Relaxed structures: Ni2AgIn2

Films of Ni2AgIn2 with (11-20) faces were cut to different thicknesses. Each has the bulk's composition, and bare surfaces. The in-plane lattice was held at the bulk's, and all atoms relaxed.

The (11-20) surface of Ni2AgIn2 (P3m1), 4.3 Å film, relaxed in r2SCAN:
10
Lattice="5.277 0 0 0 7.455 0 0 0 15.14" pbc="T T F"
In 0.273 3.768 6.123
Ag 1.871 6.229 6.469
In 3.235 1.119 6.613
Ni 0.565 1.184 6.721
Ni 4.61 6.337 6.878
Ni 4.61 2.61 8.262
Ni 0.565 4.911 8.419
In 3.235 4.847 8.527
Ag 1.871 2.502 8.671
In 0.273 0.04 9.017

The (11-20) surface of Ni2AgIn2 (P3m1), 4.3 Å film, relaxed in PBEsol:
10
Lattice="5.2413 0 0 0 7.4128 0 0 0 15.14" pbc="T T F"
In 0.281 3.75 6.142
Ag 1.856 6.196 6.506
In 3.215 1.118 6.6
Ni 0.561 1.171 6.704
Ni 4.569 6.296 6.867
Ni 4.569 2.59 8.273
Ni 0.561 4.878 8.436
In 3.215 4.824 8.54
Ag 1.856 2.49 8.634
In 0.281 0.044 8.998

The (11-20) surface of Ni2AgIn2 (P3m1), 6.4 Å film, relaxed in r2SCAN:
15
Lattice="5.277 0 0 0 7.455 0 0 0 17.28" pbc="T T F"
In 0.176 3.756 6.375
Ni 0.618 1.235 6.51
In 3.282 1.177 6.512
Ag 1.884 6.208 6.514
Ni 4.563 6.243 6.676
In 0.214 0.048 8.64
Ag 1.892 2.508 8.64
Ni 4.563 2.504 8.64
In 3.306 4.92 8.64
Ni 0.64 4.971 8.64
Ni 4.563 6.243 10.604
Ni 0.618 1.235 10.77
In 3.282 1.177 10.768
Ag 1.884 6.208 10.766
In 0.176 3.756 10.905

The (11-20) surface of Ni2AgIn2 (P3m1), 6.4 Å film, relaxed in PBEsol:
15
Lattice="5.2413 0 0 0 7.4128 0 0 0 17.28" pbc="T T F"
In 0.192 3.735 6.379
Ni 0.612 1.216 6.506
In 3.257 1.172 6.54
Ag 1.869 6.175 6.532
Ni 4.528 6.212 6.685
In 0.241 0.047 8.64
Ag 1.866 2.496 8.64
Ni 4.522 2.495 8.64
Ni 0.628 4.936 8.64
In 3.274 4.895 8.64
Ni 4.528 6.212 10.595
In 3.257 1.172 10.74
Ag 1.869 6.175 10.748
Ni 0.612 1.216 10.774
In 0.192 3.735 10.901

The (11-20) surface of Ni2AgIn2 (P3m1), 8.6 Å film, relaxed in r2SCAN:
20
Lattice="5.277 0 0 0 7.455 0 0 0 19.42" pbc="T T F"
In 0.154 3.721 6.271
In 3.258 1.152 6.524
Ag 1.92 6.202 6.469
Ni 0.569 1.171 6.575
Ni 4.621 6.276 6.73
Ni 0.641 4.994 8.447
Ni 4.545 2.502 8.495
Ag 1.887 2.512 8.588
In 3.297 4.974 8.68
In 0.215 0.043 8.809
In 0.215 3.77 10.611
In 3.297 1.247 10.74
Ag 1.887 6.24 10.832
Ni 4.545 6.229 10.925
Ni 0.641 1.266 10.973
Ni 4.621 2.549 12.69
Ni 0.569 4.899 12.845
In 3.258 4.88 12.896
Ag 1.92 2.474 12.951
In 0.154 7.448 13.149

The (11-20) surface of Ni2AgIn2 (P3m1), 8.6 Å film, relaxed in PBEsol:
20
Lattice="5.2413 0 0 0 7.4128 0 0 0 19.42" pbc="T T F"
In 0.165 3.699 6.285
In 3.235 1.148 6.547
Ag 1.902 6.17 6.502
Ni 0.57 1.156 6.577
Ni 4.579 6.24 6.74
Ni 4.51 2.492 8.51
Ni 0.634 4.96 8.458
Ag 1.867 2.5 8.589
In 3.271 4.949 8.697
In 0.231 0.043 8.805
In 0.231 3.749 10.615
In 3.271 1.242 10.723
Ag 1.867 6.207 10.831
Ni 4.51 6.198 10.91
Ni 0.634 1.254 10.962
Ni 4.579 2.534 12.68
Ni 0.57 4.862 12.843
Ag 1.902 2.464 12.918
In 3.235 4.854 12.873
In 0.165 7.406 13.135
